Computed properties of TiNi4Cu5 (P4/mmm)

This crystal was derived from TiNi4Al5 (P4/mmm) by replacing Al by Cu.

Method
We optimised the atoms and lattice with plane-wave PBEsol in VASP, keeping the symmetry. For comparison we relaxed it with the machine-learned potential PET-OMat-S.

Computing times, on virtual CPUs of a shared Intel Xeon server
Method | k-points | One run
PBEsol (VASP) | 11×11×2 | 2.3 min on 2 CPUs
mBEEF (VASP) | 11×11×2 | 11 min on 4 CPUs
PET-OMat-S | n/a | under 1 s on 1 CPU
One run is the wall time to compute the 10-atom cell from scratch, at fixed geometry with those k-points, plus any analysis of its bands, orbitals and charges, which differs between methods.

A machine-learned potential finds that this structure, once disturbed, distorts and gains at least 48 meV per atom. The properties listed below are for a state with no moment on Ni. The density of states is a broadened average over interpolated bands, and can be 20% or more from the value at the Fermi level itself. A review of the runs doubts the density of states and formation energy from mBEEF (VASP), as a missing or small moment may come from starting with too little spin, or none.

Structure
The crystal is tetragonal (P4/mmm). Its primitive cell in JSON:
{"lattice_angstrom": [[-2.8436, 0.0, 0.0], [0.0, -2.8436, 0.0], [0.0, 0.0, 14.1106]], "species": ["Cu", "Cu", "Cu", "Cu", "Cu", "Ti", "Ni", "Ni", "Ni", "Ni"], "fractional": [[0.5, 0.5, 0.5], [0.5, 0.5, 0.1187], [0.5, 0.5, 0.8813], [0.5, 0.5, 0.3091], [0.5, 0.5, 0.6909], [0.0, 0.0, 0.0], [0.0, 0.0, 0.2131], [0.0, 0.0, 0.7869], [0.0, 0.0, 0.4045], [0.0, 0.0, 0.5955]]}

Properties
Method | Formation energy (eV/atom) | Volume per atom (Å³) | Density of states at E_F (states/eV per atom)
PBEsol | 0.036 | 11.41 | 1.15
PET-OMat-S | 0.037 | 11.87 | n/a

It has no band gap in PBEsol, and the states at the Fermi level are mainly Ni d.

Stability
At 0 K, PET-OMat-S finds it unstable against strain. In PBEsol it is unstable against its elements.